Relaxed structures: SnS

Biaxial strain was applied to SnS in the (100) plane. Positive strain is tensile. The atoms and the rest of the lattice relaxed, so that the only stress is the imposed one.

SnS (Pnma), relaxed in r2SCAN (VASP):
{"group": "Pnma", "cell": {"a": 11.338, "b": 3.955, "c": 4.548}, "sites": [["S", "4c", 0.1518, 0.75, 0.5125], ["Sn", "4c", 0.1207, 0.25, 0.1349]]}

SnS (Pnma), relaxed in BLYP (VASP) (doubtful: it relaxed to a cell whose proportions differ from the given one's by over 8%):
{"group": "Pnma", "cell": {"a": 12.72, "b": 4.057, "c": 4.911}, "sites": [["S", "4c", 0.162, 0.75, 0.5228], ["Sn", "4c", 0.135, 0.25, 0.167]]}

SnS (Pnma), +1% biaxial strain in the (100) plane, relaxed in r2SCAN (VASP):
{"group": "Pnma", "cell": {"a": 11.256, "b": 3.994, "c": 4.595}, "sites": [["S", "4c", 0.1515, 0.75, 0.5096], ["Sn", "4c", 0.1201, 0.25, 0.1387]]}

SnS (Pnma), +1% biaxial strain in the (100) plane, relaxed in PBEsol (Quantum ESPRESSO) (doubtful: it relaxed to a cell whose proportions differ from the given one's by over 8%):
{"group": "Pnma", "cell": {"a": 11.026, "b": 4.022, "c": 4.268}, "sites": [["S", "4c", 0.1461, 0.75, 0.5227], ["Sn", "4c", 0.118, 0.25, 0.1153]]}

SnS (Pnma), +2% biaxial strain in the (100) plane, relaxed in r2SCAN (VASP):
{"group": "Pnma", "cell": {"a": 11.172, "b": 4.034, "c": 4.641}, "sites": [["S", "4c", 0.1513, 0.75, 0.5062], ["Sn", "4c", 0.1194, 0.25, 0.1419]]}

SnS (Pnma), +2% biaxial strain in the (100) plane, relaxed in PBEsol (Quantum ESPRESSO) (doubtful: it relaxed to a cell whose proportions differ from the given one's by over 8%):
{"group": "Pnma", "cell": {"a": 10.954, "b": 4.062, "c": 4.31}, "sites": [["S", "4c", 0.1457, 0.75, 0.5201], ["Sn", "4c", 0.1173, 0.25, 0.1212]]}

SnS (Pnma), +3% biaxial strain in the (100) plane, relaxed in r2SCAN (VASP):
{"group": "Pnma", "cell": {"a": 11.08, "b": 4.073, "c": 4.686}, "sites": [["S", "4c", 0.1512, 0.75, 0.5027], ["Sn", "4c", 0.1186, 0.25, 0.1451]]}

SnS (Pnma), +3% biaxial strain in the (100) plane, relaxed in BLYP (VASP) (doubtful: it relaxed to a cell whose proportions differ from the given one's by over 8%):
{"group": "Pnma", "cell": {"a": 12.312, "b": 4.177, "c": 5.068}, "sites": [["S", "4c", 0.1614, 0.75, 0.5065], ["Sn", "4c", 0.1324, 0.25, 0.1702]]}

SnS (Pnma), +3% biaxial strain in the (100) plane, other dimensions held, relaxed in r2SCAN (VASP):
{"group": "Pnma", "cell": {"a": 11.343, "b": 4.073, "c": 4.686}, "sites": [["S", "4c", 0.1533, 0.75, 0.502], ["Sn", "4c", 0.1221, 0.25, 0.1425]]}
